Relaxed structures: Hf2ZrSe3Te3

The amount of As in a sheet of Hf2ZrSe3Te3 was varied, by putting it in place of one Te atom (site 1 of 3) in cells of 27 and 18 atoms. In each cell the atoms and the in-plane lattice relaxed.

A sheet of Hf2ZrSe3Te3, relaxed in PBEsol (GPAW):
9
Lattice="3.7585 0 0 -1.8793 9.92 0 0 0 16.6993" pbc="T T F"
Te 1.879 7.765 6.517
Te 0 4.414 6.561
Se 1.879 1.089 6.796
Hf 0 0.037 8.375
Hf 1.879 3.215 8.365
Zr 0 6.664 8.398
Se 0 2.188 9.918
Se 0 8.86 9.903
Te 1.879 5.447 10.191

As substituting for Te (site 1 of 3) in a sheet of Hf2ZrSe3Te3, 11.1% As, relaxed in PBEsol (GPAW):
27
Lattice="-11.2801 0 0 5.6401 -9.8806 0 0 0 16.6993" pbc="T T F"
Te 1.88 -5.483 6.548
Te -7.509 -2.157 6.508
Te -0.011 -2.157 6.508
Te -5.65 -5.478 6.551
Te -1.87 -5.478 6.551
Se -3.76 -8.803 6.782
Se 0.013 -8.809 6.784
Se 3.748 -8.809 6.784
As -3.76 -2.177 6.798
Hf -3.76 -6.672 8.338
Hf -3.76 -0.036 8.339
Hf -5.654 -9.845 8.36
Hf -1.866 -9.845 8.36
Hf 0.008 -6.685 8.366
Hf 3.752 -6.685 8.366
Zr -9.4 -3.244 8.396
Zr -5.575 -3.198 8.364
Zr -1.945 -3.198 8.364
Se -5.636 -7.692 9.901
Se -1.884 -7.692 9.901
Se 1.88 -7.72 9.91
Se -9.4 -1.052 9.885
Se -5.676 -1.032 9.927
Se -1.845 -1.032 9.927
Te -3.76 -4.474 10.201
Te -7.501 -4.439 10.176
Te -0.019 -4.439 10.176

As substituting for Te (site 1 of 3) in a sheet of Hf2ZrSe3Te3, 16.7% As, relaxed in PBEsol (GPAW):
18
Lattice="1.8756 9.8352 0 -7.4965 -0.0012 0 0 0 16.6993" pbc="T T F"
Te -3.752 4.394 6.54
Te 0.004 4.392 6.527
Te -1.872 7.686 6.5
Se -5.623 1.06 6.765
Se -1.871 1.061 6.769
As -5.622 7.645 6.786
Hf -5.632 3.174 8.344
Hf -1.861 3.199 8.342
Hf -5.624 9.797 8.32
Hf -3.744 0.036 8.367
Zr -3.799 6.652 8.374
Zr 0.048 6.652 8.373
Se -3.744 2.19 9.899
Se -0.004 2.15 9.896
Se -3.722 8.812 9.928
Se -0.022 8.812 9.931
Te -5.624 5.372 10.207
Te -1.871 5.418 10.181
